Trigonal Sc2InAl2N5 from first principles

The starting structure is that of ScN (Fm-3m), with 1/5 of the Sc replaced by In and 2/5 of the Sc replaced by Al in one ordered arrangement.

How was it computed?
Structure relaxed by PBEsol in a DFT program. Also run on that structure: the hybrid B3LYP. Relaxed separately: the machine-learned potential MACE-MPA-0+D3(BJ).

Computing times, on virtual CPUs of a shared Intel Xeon (Granite Rapids) server
Method | k-points | One run
PBEsol | 9×9×9 | 1.9 min on 1 CPU
r2SCAN | 9×9×9 | 58 s on 1 CPU
B3LYP | 5×5×5 | 4.1 min on 1 CPU
MACE-MPA-0+D3(BJ) | n/a | under 1 s on 1 CPU
One run is the wall time to compute the 10-atom cell from scratch, at fixed geometry with those k-points, plus any analysis of its bands, orbitals and charges, which differs between methods.

The B3LYP k-mesh misses a band edge, which was reached by a step of 0.33 eV along the PBEsol bands.

Where are the atoms?
{"space_group": "R3m (No. 160, hexagonal axes)", "abc_angstrom": [3.078, 3.078, 37.699], "angles": [90, 90, 120], "sites": [["N", "3a", 0, 0, 0.7009], ["N", "3a", 0, 0, 0.1025], ["N", "3a", 0, 0, 0.5051], ["N", "3a", 0, 0, 0.8989], ["N", "3a", 0, 0, 0.2921], ["Al", "3a", 0, 0, 0.2017], ["Al", "3a", 0, 0, 0.5964], ["Sc", "3a", 0, 0, 0.4012], ["Sc", "3a", 0, 0, 0.804], ["In", "3a", 0, 0, 0.9972]]}

What does the calculation predict?
Band gap (eV): PBEsol gives 0.82, B3LYP gives 2.43
Formation energy (eV/atom): PBEsol gives −1.228, MACE-MPA-0+D3(BJ) gives −1.282
Volume per atom (Å³): PBEsol gives 10.31, MACE-MPA-0+D3(BJ) gives 10.35
Bulk modulus (GPa): MACE-MPA-0+D3(BJ) gives 221

In PBEsol the gap is indirect; the valence edge is mainly N p; the conduction edge is mainly Sc d.

What is known of its stability?
At 0 K, MACE-MPA-0+D3(BJ) finds no imaginary vibration in a supercell of 40 atoms.